Relaxed structures: Y2GaAlN4

In Y2GaAlN4, every Ga atom was replaced by B or Sc. Each began in the structure of Y2GaAlN4, and the atoms and the lattice relaxed within its symmetry.

Y2GaAlN4 (Pmm2), unstable to distortion according to a learned potential, relaxed in LDA (CP2K):
{"group": "Pmm2", "cell": {"a": 3.476, "b": 4.699, "c": 6.449}, "sites": [["Al", "1c", 0.5, 0, 0.1628], ["Ga", "1b", 0, 0.5, 0.3377], ["N", "1a", 0, 0, 0.2925], ["N", "1b", 0, 0.5, 0.6444], ["N", "1c", 0.5, 0, 0.8621], ["N", "1d", 0.5, 0.5, 0.201], ["Y", "1a", 0, 0, 0.639], ["Y", "1d", 0.5, 0.5, 0.8605]]}

Y2BAlN4 (Pmm2), unstable to distortion according to a learned potential, relaxed in LDA (CP2K):
{"group": "Pmm2", "cell": {"a": 3.237, "b": 4.757, "c": 6.2}, "sites": [["Al", "1c", 0.5, 0, 0.1621], ["B", "1b", 0, 0.5, 0.3635], ["N", "1a", 0, 0, 0.2858], ["N", "1b", 0, 0.5, 0.6053], ["N", "1c", 0.5, 0, 0.8611], ["N", "1d", 0.5, 0.5, 0.2335], ["Y", "1a", 0, 0, 0.6217], ["Y", "1d", 0.5, 0.5, 0.8669]]}

Y2ScAlN4 (Pmm2), unstable to distortion according to a learned potential, relaxed in LDA (CP2K):
{"group": "Pmm2", "cell": {"a": 3.612, "b": 4.659, "c": 6.557}, "sites": [["Al", "1c", 0.5, 0, 0.1657], ["N", "1a", 0, 0, 0.3015], ["N", "1b", 0, 0.5, 0.6497], ["N", "1c", 0.5, 0, 0.866], ["N", "1d", 0.5, 0.5, 0.1833], ["Sc", "1b", 0, 0.5, 0.3263], ["Y", "1a", 0, 0, 0.654], ["Y", "1d", 0.5, 0.5, 0.8535]]}

Y2ScAlN4 (Pmm2), held on the lattice of Y2GaAlN4, relaxed in PBE (VASP):
{"group": "Pmm2", "cell": {"a": 3.537, "b": 4.802, "c": 6.53}, "sites": [["Al", "1c", 0.5, 0, 0.1645], ["N", "1a", 0, 0, 0.3001], ["N", "1b", 0, 0.5, 0.6491], ["N", "1c", 0.5, 0, 0.868], ["N", "1d", 0.5, 0.5, 0.1822], ["Sc", "1b", 0, 0.5, 0.3291], ["Y", "1a", 0, 0, 0.6529], ["Y", "1d", 0.5, 0.5, 0.854]]}

Y2ScAlN4 (Pmm2), held on the lattice of Y2GaAlN4, relaxed in LDA (CP2K):
{"group": "Pmm2", "cell": {"a": 3.477, "b": 4.699, "c": 6.449}, "sites": [["Al", "1c", 0.5, 0, 0.1652], ["N", "1a", 0, 0, 0.3012], ["N", "1b", 0, 0.5, 0.6484], ["N", "1c", 0.5, 0, 0.8678], ["N", "1d", 0.5, 0.5, 0.1819], ["Sc", "1b", 0, 0.5, 0.3292], ["Y", "1a", 0, 0, 0.652], ["Y", "1d", 0.5, 0.5, 0.8544]]}
